Relaxed structures: Y3AgZn2

In Y3AgZn2, a fraction x of the Ag atoms was replaced by In. Every composition used one cell of 12 atoms with 2 of these sites, and the atoms and the lattice relaxed.

Y3AgZn2 (P4/mmm), relaxed in vdW-DF2 (VASP):
{"group": "P4/mmm", "cell": {"a": 3.663, "c": 11.022}, "sites": [["Ag", "1d", 0.5, 0.5, 0.5], ["Y", "1a", 0, 0, 0], ["Y", "2g", 0, 0, 0.3256], ["Zn", "2h", 0.5, 0.5, 0.1623]]}

Y3AgZn2 (P4/mmm), relaxed in HSEsol (our DFT code):
{"group": "P4/mmm", "cell": {"a": 3.559, "c": 10.726}, "sites": [["Ag", "1d", 0.5, 0.5, 0.5], ["Y", "1a", 0, 0, 0], ["Y", "2g", 0, 0, 0.3286], ["Zn", "2h", 0.5, 0.5, 0.1616]]}

Y6InAgZn4 (I4/mmm), relaxed in PBEsol (our DFT code):
{"group": "I4/mmm", "cell": {"a": 5.031, "c": 21.522}, "sites": [["Ag", "2a", 0, 0, 0], ["In", "2b", 0, 0, 0.5], ["Y", "4d", 0, 0.5, 0.25], ["Y", "8g", 0, 0.5, 0.0893], ["Zn", "4e", 0, 0, 0.17], ["Zn", "4e", 0, 0, 0.3291]]}

Y6InAgZn4 (I4/mmm), relaxed in vdW-DF2 (VASP):
{"group": "I4/mmm", "cell": {"a": 5.213, "c": 22.267}, "sites": [["Ag", "2a", 0, 0, 0], ["In", "2b", 0, 0, 0.5], ["Y", "4d", 0, 0.5, 0.25], ["Y", "8g", 0, 0.5, 0.0894], ["Zn", "4e", 0, 0, 0.1694], ["Zn", "4e", 0, 0, 0.3294]]}

Y6InAgZn4 (I4/mmm), relaxed in r2SCAN+SOC (our DFT code):
{"group": "I4/mmm", "cell": {"a": 5.096, "c": 21.755}, "sites": [["Ag", "2a", 0, 0, 0], ["In", "2b", 0, 0, 0.5], ["Y", "4d", 0, 0.5, 0.25], ["Y", "8g", 0, 0.5, 0.089], ["Zn", "4e", 0, 0, 0.1697], ["Zn", "4e", 0, 0, 0.3287]]}

Y6InAgZn4 (I4/mmm), relaxed in HSEsol (our DFT code):
{"group": "I4/mmm", "cell": {"a": 5.069, "c": 21.603}, "sites": [["Ag", "2a", 0, 0, 0], ["In", "2b", 0, 0, 0.5], ["Y", "4d", 0, 0.5, 0.25], ["Y", "8g", 0, 0.5, 0.0886], ["Zn", "4e", 0, 0, 0.1699], ["Zn", "4e", 0, 0, 0.3286]]}

Y6InAgZn4 (I4/mmm), relaxed in HSE06 (our DFT code):
{"group": "I4/mmm", "cell": {"a": 5.128, "c": 21.856}, "sites": [["Ag", "2a", 0, 0, 0], ["In", "2b", 0, 0, 0.5], ["Y", "4d", 0, 0.5, 0.25], ["Y", "8g", 0, 0.5, 0.0884], ["Zn", "4e", 0, 0, 0.1696], ["Zn", "4e", 0, 0, 0.3287]]}

Y6InAgZn4 (I4/mmm), relaxed in LDA (CP2K):
{"group": "I4/mmm", "cell": {"a": 4.961, "c": 21.22}, "sites": [["Ag", "2a", 0, 0, 0], ["In", "2b", 0, 0, 0.5], ["Y", "4d", 0, 0.5, 0.25], ["Y", "8g", 0, 0.5, 0.0894], ["Zn", "4e", 0, 0, 0.17], ["Zn", "4e", 0, 0, 0.3291]]}

Y3InZn2 (P4/mmm), relaxed in PBEsol (our DFT code):
{"group": "P4/mmm", "cell": {"a": 3.531, "c": 11.086}, "sites": [["In", "1d", 0.5, 0.5, 0.5], ["Y", "1a", 0, 0, 0], ["Y", "2g", 0, 0, 0.3147], ["Zn", "2h", 0.5, 0.5, 0.154]]}

Y3InZn2 (P4/mmm), relaxed in vdW-DF2 (VASP):
{"group": "P4/mmm", "cell": {"a": 3.657, "c": 11.49}, "sites": [["In", "1d", 0.5, 0.5, 0.5], ["Y", "1a", 0, 0, 0], ["Y", "2g", 0, 0, 0.3143], ["Zn", "2h", 0.5, 0.5, 0.1548]]}
